Relaxed structures: Li3Mg2

One point defect at a time was put into Li3Mg2: Li vacancy (next to 10 Li and 4 Mg); Mg vacancy; Li-on-Mg antisite. The perfect cell has 35 atoms. Its lattice was held, and the atoms relaxed.

Li3Mg2 (P-1), relaxed in PBE (VASP):
{"group": "P-1", "cell": {"a": 2.994, "b": 4.814, "c": 7.627, "alpha": 108.4, "beta": 96.17, "gamma": 90.0}, "sites": [["Li", "1a", 0, 0, 0], ["Li", "2i", 0.3289, 0.5987, 0.1978], ["Mg", "2i", 0.2431, 0.8047, 0.609]]}

A neutral Li vacancy (next to 10 Li and 4 Mg) in Li3Mg2 (P-1), 35-atom cell, relaxed in PBE (VASP):
{"group": "P-1", "cell": {"a": 9.176, "b": 10.083, "c": 10.19, "alpha": 115.08, "beta": 96.59, "gamma": 114.69}, "sites": [["Li", "2i", 0.0263, 0.8095, 0.2349], ["Li", "2i", 0.1167, 0.7793, 0.9317], ["Li", "2i", 0.1439, 0.5685, 0.1467], ["Li", "2i", 0.1718, 0.395, 0.3739], ["Li", "2i", 0.2474, 0.3139, 0.0579], ["Li", "2i", 0.2604, 0.1316, 0.2577], ["Li", "2i", 0.3077, 0.9534, 0.5145], ["Li", "2i", 0.3989, 0.906, 0.2151], ["Li", "2i", 0.4425, 0.7223, 0.442], ["Li", "2i", 0.4542, 0.5323, 0.6559], ["Mg", "2i", 0.0173, 0.6074, 0.4108], ["Mg", "2i", 0.1199, 0.9686, 0.7442], ["Mg", "2i", 0.163, 0.1772, 0.5446], ["Mg", "2i", 0.2595, 0.5361, 0.8798], ["Mg", "2i", 0.2988, 0.7522, 0.6989], ["Mg", "2i", 0.426, 0.1146, 0.0148], ["Mg", "2i", 0.4485, 0.3249, 0.8369]]}

A neutral Mg vacancy in Li3Mg2 (P-1), 35-atom cell, relaxed in PBE (VASP):
34
Lattice="6.4719 2.4071 6.0433 -0.3822 9.6284 2.9695 -8.0005 2.4071 5.8347" pbc="T T T"
Li -1.676 2.412 2.063
Li -0.322 4.916 2.958
Mg -3.324 4.859 3.565
Li 0.829 2.515 4.148
Li 1.111 7.484 4.229
Li -2.123 2.415 5.017
Li -2.028 7.262 4.971
Mg 2.171 4.855 5.23
Mg -5.023 2.384 5.362
Li -0.735 4.86 5.83
Li -0.617 9.626 5.797
Mg -3.616 4.959 6.518
Mg -3.623 9.573 6.574
Mg 3.513 7.195 6.659
Li -6.559 4.567 7.095
Li 0.471 7.097 7.139
Mg 1.865 9.642 7.83
Mg -5.458 7.207 8.003
Li -2.434 7.196 8.004
Li 4.807 9.629 8.073
Mg 1.796 4.761 8.302
Li -1.216 4.673 8.74
Li -1.002 9.593 8.742
Mg -4.121 4.883 9.512
Mg -3.926 9.48 9.522
Mg 3.11 12.031 9.617
Li 0 12.072 10.019
Li 0.104 7.096 10.074
Li -3.451 12.037 10.95
Li -2.824 7.207 11.015
Mg 1.422 9.65 10.983
Li -1.588 4.788 11.651
Li -1.506 9.687 11.804
Li -0.203 12.097 13.026

A neutral Li-on-Mg antisite in Li3Mg2 (P-1), 35-atom cell, relaxed in PBE (VASP):
35
Lattice="6.4719 2.4071 6.0433 -0.3822 9.6284 2.9695 -8.0005 2.4071 5.8347" pbc="T T T"
Li -1.696 2.424 1.978
Li -0.377 4.844 2.966
Mg -3.314 4.833 3.631
Li 0.892 2.451 4.011
Li 0.953 7.267 4.018
Li -2.098 2.413 4.953
Li -2.063 7.229 4.958
Mg -5.078 2.393 5.222
Mg 2.162 4.83 5.27
Li 2.238 9.628 5.256
Li -0.762 4.814 5.912
Li -0.709 9.636 5.892
Mg -3.675 4.833 6.601
Mg -3.669 9.619 6.612
Mg 3.519 7.257 6.7
Li -6.676 4.765 6.886
Li 0.516 7.186 6.993
Li -2.456 7.221 7.93
Li 4.779 9.63 8.035
Mg -5.46 7.209 8.111
Mg 1.78 9.639 8.143
Mg 1.782 4.804 8.263
Li -1.164 4.798 8.865
Li -1.122 9.627 8.874
Mg -4.103 4.788 9.565
Mg -4.047 9.602 9.576
Mg 3.16 12.033 9.678
Li 0.145 12.047 9.925
Li 0.146 7.194 9.952
Li -2.847 7.203 10.889
Li -2.873 12.025 10.888
Mg 1.402 9.631 11.156
Li -1.555 4.808 11.8
Li -1.524 9.613 11.871
Li -0.223 12.042 12.903
